Trigonal Ti2Pt3SSe9 from first principles

This crystal was derived from V2Pt3SSe9 (P3m1; itself made from PtSe2 by substitution) by replacing V by Ti.

PBE+D3(BJ): plane-wave DFT (GPAW), gave the structure
LAK: meta-GGA DFT (VASP), at the PBE+D3(BJ) geometry

Computing times, on virtual CPUs of a shared server
Method | k-points | One run
PBE+D3(BJ) (GPAW) | 11×11×2 | 2.5 min on 8 CPUs
LAK (VASP) | 11×11×2 | not given
One run is the wall time to compute the 15-atom cell from scratch, at fixed geometry with those k-points, plus any analysis of its bands, orbitals and charges, which differs between methods.

The density of states is a broadened average over interpolated bands, and can be 20% or more from the value at the Fermi level itself. The orbitals' densities at the program's own Fermi level add up to more than the PBE+D3(BJ) density of states. Two such values in three are over 10% too low, and some by half. The formation energy's elemental references include the S8 molecule.

Property | Method and value
Formation energy (eV/atom) | PBE+D3(BJ) gives −0.671
Volume per atom (Å³) | PBE+D3(BJ) gives 20.33
Density of states within 0.4 eV of E_F (states/eV per atom) | PBE+D3(BJ) gives 0.32, LAK gives 0.24

It has no band gap in PBE+D3(BJ), and the states at the Fermi level are mainly Ti d and Se p.

The crystal is trigonal (P3m1). Its primitive cell in POSCAR format:
Ti2Pt3SSe9
1.0
0 3.1739 1.8324
0 -3.1739 1.8324
26.2123 0 0
S Ti Se Pt
1 2 9 3
Direct
0.3333 0.6667 0.0442
0 0 0.997
0 0 0.2047
0.6667 0.3333 0.1489
0.6667 0.3333 0.3581
0.3333 0.6667 0.2618
0.6667 0.3333 0.5494
0.3333 0.6667 0.4603
0.6667 0.3333 0.7408
0.3333 0.6667 0.6517
0.6667 0.3333 0.9384
0.3333 0.6667 0.843
0 0 0.4094
0 0 0.6006
0 0 0.7916